Relaxed structures: PbSnO2

Films of PbSnO2 with (110) faces were cut to different thicknesses. Each has the bulk's composition, and bare surfaces. Indices refer to the conventional cell of the ordered crystal (Imma). On the tetragonal axes of the simpler crystal in which Sn and Pb aren't told apart, (110) is of the type {100}. The in-plane lattice was held at the bulk's, and all atoms relaxed.

PbSnO2 (Imma), relaxed in PBE (Quantum ESPRESSO):
{"group": "Imma", "cell": {"a": 5.565, "b": 5.615, "c": 10.642}, "sites": [["O", "8g", 0.25, 0.0097, 0.75], ["Pb", "4e", 0, 0.25, 0.1328], ["Sn", "4e", 0, 0.25, 0.6462]]}

The (110) surface of PbSnO2 (Imma), 3.9 Å film, relaxed in PBE (Quantum ESPRESSO):
8
Lattice="6.6244 -0.2579 0 -1.6666 6.4165 0 0 0 15.0514" pbc="T T F"
O 3.757 0.572 6.474
O -0.259 4.118 6.599
Pb 4.224 2.927 6.685
Sn 0.091 6.24 6.919
Sn 4.813 -0.149 8.133
Pb 0.68 3.165 8.366
O 5.162 1.973 8.453
O 1.147 5.519 8.577

The (110) surface of PbSnO2 (Imma), 5.9 Å film, relaxed in PBE (Quantum ESPRESSO):
12
Lattice="6.6244 -0.2579 0 -1.6666 6.4165 0 0 0 17.0186" pbc="T T F"
Pb 4.327 2.863 6.41
O -0.174 4.048 6.541
O 3.78 0.552 6.634
Sn 0.104 6.17 6.677
O 5.041 2.194 8.432
Sn 4.696 -0.044 8.509
Pb 0.698 3.175 8.509
O 0.918 5.558 8.587
Sn 4.27 2.858 10.342
O 3.919 0.724 10.384
O -0.341 3.841 10.477
Pb 0.112 6.113 10.609

The (110) surface of PbSnO2 (Imma), 7.9 Å film, relaxed in PBE (Quantum ESPRESSO):
16
Lattice="6.6244 -0.2579 0 -1.6666 6.4165 0 0 0 18.9859" pbc="T T F"
O -0.374 4.169 6.53
O 3.639 0.704 6.599
Pb 4.116 3.033 6.638
Sn -0.034 6.291 6.732
Sn 4.649 -0.035 8.34
Pb 0.666 3.216 8.314
O 5.034 2.156 8.526
O 0.899 5.601 8.535
O 3.988 0.565 10.46
O -0.168 3.794 10.451
Sn 4.373 2.756 10.646
Pb 0.066 6.179 10.672
Sn 0.766 3.104 12.254
Pb 3.239 6.104 12.347
O 5.383 2.017 12.387
O 1.105 5.227 12.456
